Trigonal La2RuLi3 from first principles

La2RuLi3 was derived from La2RuZn3 (R-3m) by replacing Zn by Li.

Method
Our DFT code relaxed the cell in r2SCAN, with our DFT code's soft PAW datasets, plane waves to 500 eV, Gaussian smearing of 0.1 eV. A copy was also relaxed with PBEsol (our DFT code).

Computing times, on virtual CPUs of a shared AMD EPYC server
Method | k-points | One run
r2SCAN (our DFT code) | 8×8×8 | 38 s on 1 CPU
PBEsol (our DFT code) | 8×8×8 | 30 s on 1 CPU
SCAN+rVV10 (VASP) | 8×8×8 | not given
HSE06 (our DFT code) | 7×7×7 | 34 s on 4 CPUs
PBEsol+DMFT (w2dynamics) | 8×8×8 | not given
One run is the wall time to compute the 6-atom cell from scratch, at fixed geometry with those k-points, plus any analysis of its bands, orbitals and charges, which differs between methods. DMFT's k-points and times are for primitive cells, which can have fewer atoms, and one run covers its bands and all the iterations of its loop.

A machine-learned potential finds that this structure, once disturbed, distorts and gains at least 18 meV per atom. The plasma energy is the unscreened one, from the bands' slopes on the Fermi surface, which was sampled on a fine grid of its own, and not on the k-mesh. It is not the plasmon's energy, which is shifted by transitions between bands. Among metals that have been measured, Drude fits to optical data mostly come within 10% of such values for simple and noble metals. They are up to about 40% lower for transition metals and their compounds, and lower still for strongly correlated ones. The mean over directions is a root mean square. The product ρλ of resistivity and mean free path follows from the Fermi surface alone, which was sampled on a fine grid of its own, and not on the k-mesh. It assumes one mean free path λ for all electrons, and gives neither ρ nor λ by itself. The smaller it is, the less resistivity a thin film's or wire's surfaces add. As a guide to real films it is rough: among metals that have been measured, fits to resistivity against thickness match it for some, and are larger for most, at times tenfold. The mean over directions is a harmonic one.

Structure
{"space_group": "R-3m (No. 166, hexagonal axes)", "abc_angstrom": [5.216, 5.216, 16.39], "angles": [90, 90, 120], "sites": [["Li", "9d", 0, 0.5, 0.5], ["Ru", "3a", 0, 0, 0], ["La", "6c", 0, 0, 0.3693]]}

Stability
At 0 K, PBEsol finds it unstable against strain.

Properties
Formation energy (eV/atom): r2SCAN gives 0.004, PBEsol gives 0.028
Volume per atom (Å³): r2SCAN gives 21.46, PBEsol gives 20.37
Drude plasma energy (mean over directions), in eV: r2SCAN gives 3.35, PBEsol gives 3.31
Resistivity times mean free path, ρλ (mean over directions), in 10⁻¹⁶ Ω m²: r2SCAN gives 21.7, PBEsol gives 19.9

It has no band gap in r2SCAN. It has none in HSE06 either. SCAN in the program GPAW has no result, as it didn't converge within the allowed steps. Dynamical mean-field theory (PBEsol+DMFT in w2dynamics; U = 4.7 eV and J = 0.62 eV on Ru d; no 4f states) describes the paramagnet at 600 K. Such results depend on U and J. The paramagnet is a Fermi liquid. It has a mass enhancement of 1.0 and no large unscreened d moment.